Relaxed structures: RuNi3CuAl5

Shear strain was applied to RuNi3CuAl5 between [100] and [001]. The strain is the decrease of the right angle between them, in hundredths of a radian. Only the atoms relaxed in the strained cells.

RuNi3CuAl5 (P4mm), relaxed in rev-vdW-DF2 (CP2K):
{"group": "P4mm", "cell": {"a": 2.972, "c": 14.26}, "sites": [["Al", "1b", 0.5, 0.5, 0.105], ["Al", "1b", 0.5, 0.5, 0.306], ["Al", "1b", 0.5, 0.5, 0.5025], ["Al", "1b", 0.5, 0.5, 0.6963], ["Al", "1b", 0.5, 0.5, 0.8903], ["Cu", "1a", 0, 0, 0.9971], ["Ni", "1a", 0, 0, 0.4073], ["Ni", "1a", 0, 0, 0.5979], ["Ni", "1a", 0, 0, 0.7933], ["Ru", "1a", 0, 0, 0.2044]]}

RuNi3CuAl5 (P4mm), +1.2% shear strain between [100] and [001], relaxed in r2SCAN (VASP):
{"group": "Pm", "cell": {"a": 2.947, "b": 2.947, "c": 14.179, "beta": 90.69}, "sites": [["Al", "1b", 0.4981, 0.5, 0.6947], ["Al", "1b", 0.4997, 0.5, 0.4974], ["Al", "1b", 0.4999, 0.5, 0.1089], ["Al", "1b", 0.4999, 0.5, 0.3032], ["Al", "1b", 0.5023, 0.5, 0.896], ["Cu", "1a", 0.0008, 0, 0.0028], ["Ni", "1a", 0, 0, 0.5929], ["Ni", "1a", 0.9995, 0, 0.4018], ["Ni", "1a", 0, 0, 0.206], ["Ru", "1a", 0.9999, 0, 0.7963]]}

RuNi3CuAl5 (P4mm), +1.2% shear strain between [100] and [001], relaxed in PBEsol (VASP):
{"group": "Pm", "cell": {"a": 2.946, "b": 2.946, "c": 14.172, "beta": 90.69}, "sites": [["Al", "1b", 0.4981, 0.5, 0.6945], ["Al", "1b", 0.4996, 0.5, 0.4974], ["Al", "1b", 0.4998, 0.5, 0.3032], ["Al", "1b", 0.4999, 0.5, 0.1088], ["Al", "1b", 0.5025, 0.5, 0.8962], ["Cu", "1a", 0.0011, 0, 0.0029], ["Ni", "1a", 0.9993, 0, 0.4017], ["Ni", "1a", 0.9999, 0, 0.2059], ["Ni", "1a", 0.9999, 0, 0.593], ["Ru", "1a", 0, 0, 0.7964]]}

RuNi3CuAl5 (P4mm), +1.2% shear strain between [100] and [001], relaxed in rev-vdW-DF2 (CP2K):
{"group": "Pm", "cell": {"a": 2.972, "b": 2.972, "c": 14.262, "beta": 90.69}, "sites": [["Al", "1b", 0.4983, 0.5, 0.694], ["Al", "1b", 0.4995, 0.5, 0.4975], ["Al", "1b", 0.4995, 0.5, 0.3037], ["Al", "1b", 0.4997, 0.5, 0.1098], ["Al", "1b", 0.5029, 0.5, 0.895], ["Cu", "1a", 0.001, 0, 0.0029], ["Ni", "1a", 0.0002, 0, 0.5927], ["Ni", "1a", 0.9988, 0, 0.4021], ["Ni", "1a", 0.9997, 0, 0.2067], ["Ru", "1a", 0.0003, 0, 0.7956]]}

RuNi3CuAl5 (P4mm), +2.4% shear strain between [100] and [001], relaxed in r2SCAN (VASP):
{"group": "Pm", "cell": {"a": 2.948, "b": 2.947, "c": 14.18, "beta": 91.38}, "sites": [["Al", "1b", 0.4961, 0.5, 0.6947], ["Al", "1b", 0.4993, 0.5, 0.4974], ["Al", "1b", 0.4998, 0.5, 0.3032], ["Al", "1b", 0.4999, 0.5, 0.1089], ["Al", "1b", 0.5046, 0.5, 0.8959], ["Cu", "1a", 0.0017, 0, 0.0028], ["Ni", "1a", 0.9988, 0, 0.4019], ["Ni", "1a", 0.9999, 0, 0.5929], ["Ni", "1a", 0, 0, 0.206], ["Ru", "1a", 0.9999, 0, 0.7963]]}

RuNi3CuAl5 (P4mm), +2.4% shear strain between [100] and [001], relaxed in PBEsol (VASP):
{"group": "Pm", "cell": {"a": 2.946, "b": 2.946, "c": 14.173, "beta": 91.38}, "sites": [["Al", "1b", 0.4962, 0.5, 0.6945], ["Al", "1b", 0.4991, 0.5, 0.4974], ["Al", "1b", 0.4996, 0.5, 0.3032], ["Al", "1b", 0.4999, 0.5, 0.1088], ["Al", "1b", 0.5049, 0.5, 0.8961], ["Cu", "1a", 0.0022, 0, 0.0028], ["Ni", "1a", 0.9986, 0, 0.4017], ["Ni", "1a", 0.9997, 0, 0.593], ["Ni", "1a", 0.9998, 0, 0.2059], ["Ru", "1a", 0, 0, 0.7964]]}

RuNi3CuAl5 (P4mm), +2.4% shear strain between [100] and [001], relaxed in rev-vdW-DF2 (CP2K):
{"group": "Pm", "cell": {"a": 2.972, "b": 2.972, "c": 14.263, "beta": 91.38}, "sites": [["Al", "1b", 0.4966, 0.5, 0.6941], ["Al", "1b", 0.499, 0.5, 0.4975], ["Al", "1b", 0.4991, 0.5, 0.3037], ["Al", "1b", 0.4996, 0.5, 0.1098], ["Al", "1b", 0.5058, 0.5, 0.8949], ["Cu", "1a", 0.002, 0, 0.0029], ["Ni", "1a", 0.0002, 0, 0.5927], ["Ni", "1a", 0.9976, 0, 0.4021], ["Ni", "1a", 0.9994, 0, 0.2067], ["Ru", "1a", 0.0007, 0, 0.7956]]}

RuNi3CuAl5 (P4mm), +3.6% shear strain between [100] and [001], relaxed in r2SCAN (VASP):
{"group": "Pm", "cell": {"a": 2.948, "b": 2.947, "c": 14.181, "beta": 92.06}, "sites": [["Al", "1b", 0.4942, 0.5, 0.6947], ["Al", "1b", 0.4989, 0.5, 0.4974], ["Al", "1b", 0.4997, 0.5, 0.3032], ["Al", "1b", 0.5, 0.5, 0.109], ["Al", "1b", 0.5069, 0.5, 0.8959], ["Cu", "1a", 0.0027, 0, 0.0028], ["Ni", "1a", 0, 0, 0.206], ["Ni", "1a", 0.9981, 0, 0.4019], ["Ni", "1a", 0.9997, 0, 0.5929], ["Ru", "1a", 0.9998, 0, 0.7963]]}

RuNi3CuAl5 (P4mm), +3.6% shear strain between [100] and [001], relaxed in PBEsol (VASP):
{"group": "Pm", "cell": {"a": 2.946, "b": 2.946, "c": 14.174, "beta": 92.06}, "sites": [["Al", "1b", 0.4942, 0.5, 0.6945], ["Al", "1b", 0.4985, 0.5, 0.4975], ["Al", "1b", 0.4993, 0.5, 0.3032], ["Al", "1b", 0.5, 0.5, 0.1088], ["Al", "1b", 0.5075, 0.5, 0.8961], ["Cu", "1a", 0.0036, 0, 0.0028], ["Ni", "1a", 0.9977, 0, 0.4018], ["Ni", "1a", 0.9993, 0, 0.593], ["Ni", "1a", 0.9997, 0, 0.2059], ["Ru", "1a", 0.0001, 0, 0.7964]]}

RuNi3CuAl5 (P4mm), +3.6% shear strain between [100] and [001], relaxed in rev-vdW-DF2 (CP2K):
{"group": "Pm", "cell": {"a": 2.972, "b": 2.972, "c": 14.264, "beta": 92.06}, "sites": [["Al", "1b", 0.4947, 0.5, 0.6941], ["Al", "1b", 0.4981, 0.5, 0.4976], ["Al", "1b", 0.4989, 0.5, 0.3037], ["Al", "1b", 0.4998, 0.5, 0.1098], ["Al", "1b", 0.5088, 0.5, 0.8948], ["Cu", "1a", 0.0034, 0, 0.0028], ["Ni", "1a", 0.9964, 0, 0.4022], ["Ni", "1a", 0.9994, 0, 0.5927], ["Ni", "1a", 0.9995, 0, 0.2067], ["Ru", "1a", 0.001, 0, 0.7956]]}
